Relaxed structures: MgCdO2

Films of MgCdO2 with (110) faces were cut to different thicknesses. Each has the bulk's composition, and bare surfaces. Indices refer to the conventional cell of the ordered crystal (P4/mmm). On the cubic axes of the simpler crystal in which Mg and Cd aren't told apart, (110) is of the type {100}. The in-plane lattice was held at the bulk's, and all atoms relaxed.

MgCdO2 (P4/mmm), relaxed in PBE (GPAW):
{"group": "P4/mmm", "cell": {"a": 3.231, "c": 4.569}, "sites": [["Cd", "1d", 0.5, 0.5, 0.5], ["Mg", "1a", 0, 0, 0], ["O", "1b", 0, 0, 0.5], ["O", "1c", 0.5, 0.5, 0]]}

The (110) surface of MgCdO2 (P4/mmm), 4.6 Å film, relaxed in PBE (GPAW):
8
Lattice="4.5688 0 0 0 4.5696 0 0 0 15.2914" pbc="T T F"
Cd 2.284 0 6.423
O 2.284 2.285 6.405
O 0 0 6.609
Mg 0 2.285 6.644
Mg 0 0 8.648
O 0 2.285 8.683
O 2.284 0 8.886
Cd 2.284 2.285 8.868

The (110) surface of MgCdO2 (P4/mmm), 6.9 Å film, relaxed in PBE (GPAW):
12
Lattice="4.5688 0 0 0 4.5696 0 0 0 17.5829" pbc="T T F"
Cd 2.284 0 6.405
O 2.284 2.285 6.4
O 0 0 6.694
Mg 0 2.285 6.708
Mg 0 0 8.791
O 2.284 0 8.791
O 0 2.285 8.791
Cd 2.284 2.285 8.791
O 0 0 10.889
Mg 0 2.285 10.875
Cd 2.284 0 11.178
O 2.284 2.285 11.183

The (110) surface of MgCdO2 (P4/mmm), 9.2 Å film, relaxed in PBE (GPAW):
16
Lattice="4.5688 0 0 0 4.5696 0 0 0 19.8743" pbc="T T F"
Cd 2.284 0 6.405
O 2.284 2.285 6.399
O 0 0 6.732
Mg 0 2.285 6.749
Mg 0 0 8.835
O 2.284 0 8.787
Cd 2.284 2.285 8.774
O 0 2.285 8.85
O 0 0 11.024
Mg 0 2.285 11.04
Cd 2.284 0 11.1
O 2.284 2.285 11.088
Mg 0 0 13.126
O 0 2.285 13.142
O 2.284 0 13.475
Cd 2.284 2.285 13.47

The (110) surface of MgCdO2 (P4/mmm), 11.5 Å film, relaxed in PBE (GPAW):
20
Lattice="4.5688 0 0 0 4.5696 0 0 0 22.1657" pbc="T T F"
Cd 2.284 0 6.409
O 2.284 2.285 6.406
O 0 0 6.749
Mg 0 2.285 6.765
O 2.284 0 8.784
Cd 2.284 2.285 8.774
Mg 0 0 8.858
O 0 2.285 8.874
O 0 0 11.083
Cd 2.284 0 11.083
Mg 0 2.285 11.083
O 2.284 2.285 11.083
Mg 0 0 13.308
O 0 2.285 13.292
O 2.284 0 13.382
Cd 2.284 2.285 13.391
O 0 0 15.417
Mg 0 2.285 15.401
Cd 2.284 0 15.756
O 2.284 2.285 15.759
